CuAgSi4N6 (P-6m2)

CuAgSi4N6 was modelled from CuC2N3 (Cmcm) by making a 2 + 2 superlattice of Cu and Ag (001) planes, then replacing C by Si.

r2SCAN+rVV10: meta-GGA DFT (VASP), gave the structure
HSE06: hybrid DFT (VASP), at the r2SCAN+rVV10 geometry
rev-vdW-DF2: plane-wave DFT (VASP), relaxed for itself

Computing times, on virtual CPUs of a shared Intel Xeon server
Method | k-points | One run
r2SCAN+rVV10 (VASP) | 6×6×1 | 6.3 min on 6 CPUs
rev-vdW-DF2 (VASP) | 6×6×1 | 2.6 min on 4 CPUs
Hartree-Fock (VASP) | 4×4×1 | 8.2 min on 12 CPUs
HSE06 (VASP) | 4×4×1 | 5.8 min on 12 CPUs
One run is the wall time to compute the 24-atom cell from scratch, at fixed geometry with those k-points, plus any analysis of its bands, orbitals and charges, which differs between methods.

An atom moved by 3.5 Å as the cell relaxed, so its bonds may not be those that it was built with. The cell's proportions changed by 30% as it relaxed.

Property | r2SCAN+rVV10 | HSE06 | rev-vdW-DF2
Band gap (eV) | 0.31 | 0.85 | 0.14
Formation energy (eV/atom) | −0.677 | n/a | −0.576
Volume per atom (Å³) | 10.70 | n/a | 10.88
Harmonic-mean electron mass (m_e) | 0.455 | n/a | n/a

In r2SCAN+rVV10 the gap is indirect; the valence edge is mainly N p; the conduction edge is mainly Ag p and Cu p. Hartree-Fock typically makes a semiconductor's gap 5.9 eV too wide. Hartree-Fock in the program VASP disagrees on the band gap, giving 7.28 eV.

data_CuAgSi4N6
_symmetry_space_group_name_H-M 'P-6m2'
_symmetry_Int_Tables_number 187
_cell_length_a 2.932
_cell_length_b 2.932
_cell_length_c 34.493
_cell_angle_alpha 90
_cell_angle_beta 90
_cell_angle_gamma 120
loop_
_atom_site_label
_atom_site_fract_x
_atom_site_fract_y
_atom_site_fract_z
Si1 0 0 0.0459
Si2 0.6667 0.3333 0.4542
Si3 0.3333 0.6667 0.2114
Si4 0.3333 0.6667 0.3032
N1 0 0 0
N2 0.6667 0.3333 0.5
N3 0.3333 0.6667 0.2573
N4 0.6667 0.3333 0.0657
N5 0 0 0.4341
N6 0.6667 0.3333 0.1916
N7 0 0 0.3232
Ag1 0.6667 0.3333 0.1287
Cu1 0 0 0.3787